Relaxed structures: Ta3Ru4Cu

One point defect at a time was put into Ta3Ru4Cu: Cu vacancy; Ru vacancy (next to 6 Ru and 8 Ta); Ta vacancy (14-fold site). The perfect cell has 32 atoms. Its lattice was held, and the atoms relaxed.

Ta3Ru4Cu (Pmmm), relaxed in r2SCAN+rVV10:
{"group": "Pmmm", "cell": {"a": 3.225, "b": 4.294, "c": 8.601}, "sites": [["Cu", "1c", 0, 0, 0.5], ["Ru", "1f", 0.5, 0.5, 0], ["Ru", "1h", 0.5, 0.5, 0.5], ["Ru", "2s", 0.5, 0, 0.2446], ["Ta", "1a", 0, 0, 0], ["Ta", "2r", 0, 0.5, 0.2709]]}

A neutral Cu vacancy in Ta3Ru4Cu (Pmmm), 32-atom cell, relaxed in r2SCAN:
{"group": "Fmmm", "cell": {"a": 8.618, "b": 12.919, "c": 17.262}, "sites": [["Cu", "4a", 0, 0, 0], ["Cu", "8h", 0, 0.2499, 0.5], ["Ru", "16k", 0.25, 0.1253, 0.25], ["Ru", "16m", 0, 0.1242, 0.3727], ["Ru", "16m", 0, 0.1249, 0.1284], ["Ru", "16o", 0.2493, 0.1236, 0.5], ["Ta", "8c", 0, 0.25, 0.25], ["Ta", "8i", 0, 0, 0.2505], ["Ta", "16j", 0.25, 0.25, 0.1135], ["Ta", "16n", 0.2497, 0, 0.3859]]}

A neutral Cu vacancy in Ta3Ru4Cu (Pmmm), 32-atom cell, relaxed in PBEsol:
{"group": "Fmmm", "cell": {"a": 8.513, "b": 13.0, "c": 17.101}, "sites": [["Cu", "4a", 0, 0, 0], ["Cu", "8h", 0, 0.2498, 0], ["Ru", "16k", 0.25, 0.1255, 0.25], ["Ru", "16m", 0, 0.1238, 0.3736], ["Ru", "16m", 0, 0.125, 0.1277], ["Ru", "16o", 0.2486, 0.1232, 0.5], ["Ta", "8c", 0, 0.25, 0.25], ["Ta", "8i", 0, 0, 0.2505], ["Ta", "16j", 0.25, 0.25, 0.1136], ["Ta", "16n", 0.2499, 0, 0.3855]]}

A neutral Ru vacancy (next to 6 Ru and 8 Ta) in Ta3Ru4Cu (Pmmm), 32-atom cell, relaxed in r2SCAN:
{"group": "Fmmm", "cell": {"a": 8.618, "b": 12.919, "c": 17.262}, "sites": [["Cu", "16k", 0.25, 0.1255, 0.25], ["Ru", "4b", 0, 0, 0.5], ["Ru", "8c", 0, 0.25, 0.25], ["Ru", "8h", 0, 0.2439, 0.5], ["Ru", "8i", 0, 0, 0.2501], ["Ru", "16j", 0.25, 0.25, 0.1222], ["Ru", "16n", 0.2471, 0, 0.1218], ["Ta", "16m", 0, 0.124, 0.1336], ["Ta", "16m", 0, 0.1251, 0.3651], ["Ta", "16o", 0.2416, 0.1219, 0]]}

A neutral Ru vacancy (next to 6 Ru and 8 Ta) in Ta3Ru4Cu (Pmmm), 32-atom cell, relaxed in PBEsol:
{"group": "Fmmm", "cell": {"a": 8.513, "b": 13.0, "c": 17.101}, "sites": [["Cu", "16k", 0.25, 0.1257, 0.25], ["Ru", "4b", 0, 0, 0.5], ["Ru", "8c", 0, 0.25, 0.25], ["Ru", "8h", 0, 0.243, 0.5], ["Ru", "8i", 0, 0, 0.2497], ["Ru", "16j", 0.25, 0.25, 0.1227], ["Ru", "16n", 0.2475, 0, 0.1225], ["Ta", "16m", 0, 0.1244, 0.1336], ["Ta", "16m", 0, 0.125, 0.365], ["Ta", "16o", 0.2414, 0.1217, 0]]}

A neutral Ta vacancy (14-fold site) in Ta3Ru4Cu (Pmmm), 32-atom cell, relaxed in r2SCAN:
{"group": "Fmm2", "cell": {"a": 8.618, "b": 12.919, "c": 17.262}, "sites": [["Cu", "8b", 0.25, 0.25, 0.0012], ["Cu", "8d", 0.2499, 0, 0.9994], ["Ru", "8c", 0, 0.1201, 0.995], ["Ru", "8c", 0, 0.1214, 0.2492], ["Ru", "8c", 0, 0.1246, 0.5013], ["Ru", "8c", 0, 0.1309, 0.7491], ["Ru", "16e", 0.2476, 0.1235, 0.6278], ["Ru", "16e", 0.2482, 0.1263, 0.3739], ["Ta", "4a", 0, 0, 0.1144], ["Ta", "4a", 0, 0, 0.3842], ["Ta", "4a", 0, 0, 0.6158], ["Ta", "8b", 0.25, 0.25, 0.2507], ["Ta", "8c", 0, 0.2446, 0.1109], ["Ta", "8c", 0, 0.25, 0.8844], ["Ta", "8d", 0.2394, 0, 0.7554]]}

A neutral Ta vacancy (14-fold site) in Ta3Ru4Cu (Pmmm), 32-atom cell, relaxed in PBEsol:
{"group": "Fmm2", "cell": {"a": 8.513, "b": 13.0, "c": 17.101}, "sites": [["Cu", "8b", 0.25, 0.25, 0.0008], ["Cu", "8d", 0.2487, 0, 0.4996], ["Ru", "8c", 0, 0.1185, 0.9937], ["Ru", "8c", 0, 0.1207, 0.2493], ["Ru", "8c", 0, 0.1247, 0.5019], ["Ru", "8c", 0, 0.1318, 0.7495], ["Ru", "16e", 0.247, 0.1237, 0.6272], ["Ru", "16e", 0.2495, 0.1254, 0.3745], ["Ta", "4a", 0, 0, 0.1143], ["Ta", "4a", 0, 0, 0.3846], ["Ta", "4a", 0, 0, 0.6161], ["Ta", "8b", 0.25, 0.25, 0.2507], ["Ta", "8c", 0, 0.2435, 0.1106], ["Ta", "8c", 0, 0.2487, 0.3849], ["Ta", "8d", 0.2384, 0, 0.7554]]}

A neutral Ta vacancy (14-fold site) in Ta3Ru4Cu (Pmmm), 32-atom cell, relaxed in r2SCAN+rVV10:
{"group": "Fmm2", "cell": {"a": 8.588, "b": 12.899, "c": 17.202}, "sites": [["Cu", "8b", 0.25, 0.25, 0.0011], ["Cu", "8d", 0.2499, 0, 0.4994], ["Ru", "8c", 0, 0.1195, 0.9946], ["Ru", "8c", 0, 0.1214, 0.2492], ["Ru", "8c", 0, 0.1246, 0.5014], ["Ru", "8c", 0, 0.1309, 0.7492], ["Ru", "16e", 0.2476, 0.1235, 0.6276], ["Ru", "16e", 0.2487, 0.126, 0.3742], ["Ta", "4a", 0, 0, 0.1144], ["Ta", "4a", 0, 0, 0.3843], ["Ta", "4a", 0, 0, 0.6159], ["Ta", "8b", 0.25, 0.25, 0.2508], ["Ta", "8c", 0, 0.2444, 0.1108], ["Ta", "8c", 0, 0.2498, 0.3845], ["Ta", "8d", 0.2392, 0, 0.7554]]}
